Crystal record: CoPd2PtS6 (R-3)

This crystal was built from CoPd3Se6 (R-3) by replacing 33.3% of the Pd by Pt in an ordered pattern, then replacing Se by S.

How was it computed?
The geometry is from r2SCAN (our DFT code, 500 eV cutoff) under symmetry constraints. Values from the hybrid HSE06 (our DFT code), PBEsol (our DFT code) and the machine-learned potential MACE-MPA-0 follow a separate relaxation.

Computing times, on virtual CPUs of a shared AMD EPYC server
Method | k-points | One run
r2SCAN (our DFT code) | 6×6×6 | 47 s on 1 CPU
r2SCAN (VASP) | 6×6×6 | not given
PBEsol (our DFT code) | 6×6×6 | 45 s on 1 CPU
MGGAC (VASP) | 6×6×6 | not given
r2SCAN (our DFT code, second run) | 6×6×6 | 43 s on 1 CPU
HISS (our DFT code) | 6×6×6 | 48 s on 6 CPUs
HSE06 (our DFT code) | 6×6×6 | 58 s on 6 CPUs
MACE-MPA-0 | n/a | under 1 s on 1 CPU
PBEsol+DMFT (w2dynamics) | 6×6×6 | not given
One run is the wall time to compute the 10-atom cell from scratch, at fixed geometry with those k-points, plus any analysis of its bands, orbitals and charges, which differs between methods. DMFT's k-points and times are for primitive cells, which can have fewer atoms, and one run covers its bands and all the iterations of its loop.

The properties listed below are for a state with no moment on Co. The formation energy's elemental references include the S8 molecule. HSE06 tends to make a metal's bands too wide and its moments too large, so a GGA is often nearer to measurement. The density of states is a broadened average over interpolated bands, and can be 20% or more from the value at the Fermi level itself.

Where are the atoms?
Trigonal, R-3 (No. 148, hexagonal axes), with a = 6.008 Å, c = 16.484 Å
Co 3a (0, 0, 0)
S 18f (0.0156, 0.3243, 0.0776)
Pt 3b (0, 0, 1/2)
Pd 6c (0, 0, 0.3240)

What is known of its stability?
At 0 K, MACE-MPA-0 finds no imaginary vibration in a supercell of 80 atoms.

What does the calculation predict?
Method | Formation energy (eV/atom) | Volume per atom (Å³) | Bulk modulus (GPa) | Density of states at E_F (states/eV per atom)
r2SCAN | −0.278 | 17.18 | n/a | 0.49
HSE06 | −0.213 | 17.09 | n/a | 0.34
PBEsol | −0.290 | 16.62 | n/a | 0.53
MACE-MPA-0 | −0.163 | 18.02 | 80 | n/a

It has no band gap in r2SCAN. It has none in HISS or HSE06 either. Dynamical mean-field theory (PBEsol+DMFT in w2dynamics; U = 7.3 eV and J = 0.88 eV on Co d; U = 5.1 eV and J = 0.7 eV on Pd d; a static U of 3 eV on S p) describes the paramagnet at 600 K. Such results depend on U and J, and some true Mott insulators stay metals. The paramagnet is a Fermi liquid. It has a mass enhancement of 1.2 and no large unscreened d moment.